Relaxed structures: V6GaN

In V6GaN, a fraction x of the Ga atoms was replaced by Al. Every composition used one cell of 16 atoms with 2 of these sites, and the atoms and the lattice relaxed.

V12AlGaN2 (R-3), relaxed in PBEsol (VASP):
{"group": "R-3", "cell": {"a": 7.189, "c": 13.254}, "sites": [["Al", "3a", 0, 0, 0], ["Ga", "3b", 0, 0, 0.5], ["N", "6c", 0, 0, 0.25], ["V", "18f", 0.0627, 0.8121, 0.1678], ["V", "18f", 0.0696, 0.821, 0.6628]]}

V6AlN (R-3), relaxed in r2SCAN (VASP):
{"group": "R-3", "cell": {"a": 7.276, "c": 6.628}, "sites": [["Al", "3a", 0, 0, 0], ["N", "3b", 0, 0, 0.5], ["V", "18f", 0.0677, 0.817, 0.6687]]}

V6AlN (R-3), relaxed in PBEsol (VASP):
{"group": "R-3", "cell": {"a": 7.199, "c": 6.629}, "sites": [["Al", "3a", 0, 0, 0], ["N", "3b", 0, 0, 0.5], ["V", "18f", 0.0622, 0.8135, 0.6693]]}
